Crystal record: Cs2HgCl (Cmcm)

Cs2HgCl was built from Cs2HgBr (Cmcm) by replacing Br by Cl.

r2SCAN: meta-GGA DFT, gave the structure
HSE06: hybrid DFT, relaxed for itself
PBEsol: plane-wave DFT, relaxed for itself
PET-OMat-S: machine-learned potential, relaxed for itself

Computing times, on virtual CPUs of a shared AMD EPYC server
Method | k-points | One run
r2SCAN | 7×7×7 | 2.7 min on 1 CPU
PBEsol | 7×7×7 | 1.7 min on 1 CPU
r2SCAN+SOC | 7×7×7 | 83 s on 4 CPUs
HSE06 | 6×6×6 | 62 s on 12 CPUs
PET-OMat-S | n/a | under 1 s on 1 CPU
One run is the wall time to compute the 8-atom cell from scratch, at fixed geometry with those k-points, plus any analysis of its bands, orbitals and charges, which differs between methods.

HSE06 tends to make a metal's bands too wide and its moments too large, so a GGA is often nearer to measurement. The density of states is a broadened average over interpolated bands, and can be 20% or more from the value at the Fermi level itself.

The crystal is orthorhombic (Cmcm). Its primitive cell in extended XYZ format, in Å:
8
Lattice="5.0354 0 0 0 0 5.1019 2.5177 -14.7838 0" pbc="T T T"
Cl 2.518 -9.061 3.826
Cl 5.035 -5.723 1.275
Cs 2.518 -12.587 3.826
Cs 5.035 -2.197 1.275
Cs 2.518 -5.619 3.826
Cs 5.035 -9.165 1.275
Hg 2.518 -0.773 3.826
Hg 5.035 -14.01 1.275

Property | r2SCAN | HSE06 | PBEsol | PET-OMat-S
Formation energy (eV/atom) | −1.219 | −1.118 | −1.091 | −1.162
Volume per atom (Å³) | 47.47 | 49.29 | 45.22 | 49.68
Bulk modulus (GPa) | n/a | n/a | 8 | 8
Density of states at E_F (states/eV per atom) | 0.47 | 0.44 | 0.45 | n/a
Shear modulus (GPa) | n/a | n/a | 4 | 3
Debye temperature from elasticity (K) | n/a | n/a | 84 | 76
Highest phonon at Γ (cm⁻¹) | 118 | n/a | 117 | 100

It has no band gap in r2SCAN. It has none in HSE06 either. With 9×10×9 k-points in place of 7×7×7, r2SCAN gives a density of states at E_F of 0.53 states/eV per atom.

At 0 K, r2SCAN finds no imaginary vibration at the zone centre.